Relaxed structures: GeO2

Superlattices of GeO2 and TiO2 were built with (001) interfaces. Each has n planes of Ge and then n of Ti, and n was varied. Each stands free: its atoms and lattice relaxed, so the two kinds of layer share one in-plane lattice. The two pure crystals are given unstrained, in the same structure.

GeO2 (P42/mnm), relaxed in SCAN (VASP):
{"group": "P4_2/mnm", "cell": {"a": 4.409, "c": 2.88}, "sites": [["Ge", "2a", 0, 0, 0], ["O", "4f", 0.1942, 0.8058, 0.5]]}

TiGeO4 (Cmmm), 1 + 1 superlattice, relaxed in HSE06 (VASP):
{"group": "Cmmm", "cell": {"a": 6.372, "b": 6.405, "c": 2.89}, "sites": [["Ge", "2c", 0, 0.5, 0.5], ["O", "4h", 0.1993, 0, 0.5], ["O", "4i", 0, 0.3101, 0], ["Ti", "2a", 0, 0, 0]]}

TiGeO4 (Cmmm), 1 + 1 superlattice, relaxed in PBEsol (GPAW):
{"group": "Cmmm", "cell": {"a": 6.409, "b": 6.44, "c": 2.899}, "sites": [["Ge", "2c", 0, 0.5, 0.5], ["O", "4h", 0.1992, 0, 0.5], ["O", "4i", 0, 0.3088, 0], ["Ti", "2a", 0, 0, 0]]}

TiGeO4 (Cmmm), 1 + 1 superlattice, relaxed in r2SCAN (VASP):
{"group": "Cmmm", "cell": {"a": 6.388, "b": 6.425, "c": 2.902}, "sites": [["Ge", "2c", 0, 0.5, 0.5], ["O", "4h", 0.2003, 0, 0.5], ["O", "4i", 0, 0.3097, 0], ["Ti", "2a", 0, 0, 0]]}

TiGeO4 (Cmmm), 1 + 1 superlattice, relaxed in SCAN (VASP):
{"group": "Cmmm", "cell": {"a": 6.372, "b": 6.416, "c": 2.903}, "sites": [["Ge", "2c", 0, 0.5, 0.5], ["O", "4h", 0.2002, 0, 0.5], ["O", "4i", 0, 0.3095, 0], ["Ti", "2a", 0, 0, 0]]}

TiGeO4 (P-421m), 2 + 2 superlattice, relaxed in HSE06 (VASP):
{"group": "P-42_1m", "cell": {"a": 4.484, "c": 5.855}, "sites": [["Ge", "2c", 0, 0.5, 0.6214], ["O", "4e", 0.1916, 0.6916, 0.8667], ["O", "4e", 0.1979, 0.6979, 0.38], ["Ti", "2c", 0, 0.5, 0.1264]]}

TiGeO4 (P-421m), 2 + 2 superlattice, relaxed in PBEsol (GPAW):
{"group": "P-42_1m", "cell": {"a": 4.503, "c": 5.893}, "sites": [["Ge", "2c", 0, 0.5, 0.6211], ["O", "4e", 0.192, 0.692, 0.8674], ["O", "4e", 0.1981, 0.6981, 0.3784], ["Ti", "2c", 0, 0.5, 0.1249]]}

TiGeO4 (P-421m), 2 + 2 superlattice, relaxed in r2SCAN (VASP):
{"group": "P-42_1m", "cell": {"a": 4.495, "c": 5.885}, "sites": [["Ge", "2c", 0, 0.5, 0.6211], ["O", "4e", 0.1917, 0.6917, 0.8662], ["O", "4e", 0.1985, 0.6985, 0.3801], ["Ti", "2c", 0, 0.5, 0.126]]}

TiO2 (P42/mnm), relaxed in AM05 (VASP):
{"group": "P4_2/mnm", "cell": {"a": 4.607, "c": 2.943}, "sites": [["O", "4f", 0.1954, 0.8046, 0.5], ["Ti", "2a", 0, 0, 0]]}
